Rb2ScO6Cl (Fm-3m)

Rb2ScO6Cl was built from Na2ScO6I (R-3) by replacing I by Cl, then replacing Na by Rb.

Method
The geometry is from HSE06 (our DFT code, 420 eV cutoff) under symmetry constraints. Values from r2SCAN (our DFT code), the machine-learned potential MACE-MPA-0 and SCAN+rVV10 (VASP) follow a separate relaxation.

Computing times, on virtual CPUs of a shared AMD EPYC server
Method | k-points | One run
HSE06 (our DFT code) | 7×7×7 | 35 s on 4 CPUs
r2SCAN (our DFT code) | 7×7×7 | 20 s on 1 CPU
r2SCAN (our DFT code, second run) | 7×7×7 | 14 s on 1 CPU
SCAN+rVV10 (VASP) | 7×7×7 | not given
MACE-MPA-0 | n/a | under 1 s on 1 CPU
One run is the wall time to compute the 10-atom cell from scratch, at fixed geometry with those k-points, plus any analysis of its bands, orbitals and charges, which differs between methods.

A machine-learned potential finds that this structure, once disturbed, distorts and gains at least 382 meV per atom. SCAN+rVV10 is the meta-GGA SCAN with nonlocal correlation for dispersion forces. SCAN+rVV10 typically makes a semiconductor's gap 0.8 eV too narrow.

Structure
The crystal is cubic (Fm-3m). Its primitive cell in extended XYZ format, in Å:
10
Lattice="2.7471 1.586 4.4859 -2.7471 1.586 4.4859 0 -3.172 4.4859" pbc="T T T"
O 0 -1.378 5.754
O 0 1.378 7.703
O -1.193 0.689 5.754
O 1.193 -0.689 7.703
O 1.193 0.689 5.754
O -1.193 -0.689 7.703
Rb 0 0 10.093
Rb 0 0 3.364
Sc 0 0 0
Cl 0 0 6.729

Properties
Property | Method and value
Band gap (eV) | HSE06 gives 2.16, r2SCAN gives 0.61, SCAN+rVV10 gives 0.56
Formation energy (eV/atom) | HSE06 gives −0.750, r2SCAN gives −0.953, MACE-MPA-0 gives −0.918, SCAN+rVV10 gives −1.110
Volume per atom (Å³) | HSE06 gives 11.73, r2SCAN gives 11.90, MACE-MPA-0 gives 12.85, SCAN+rVV10 gives 11.79
Highest phonon at Γ (cm⁻¹) | MACE-MPA-0 gives 494

In HSE06 the gap is nearly direct. OptB88-vdW in the program VASP disagrees on the band gap, giving 0.00 eV.

Stability
At 0 K, PBEsol in our DFT code finds it unstable, with imaginary vibration at the zone centre (down to 219i cm⁻¹).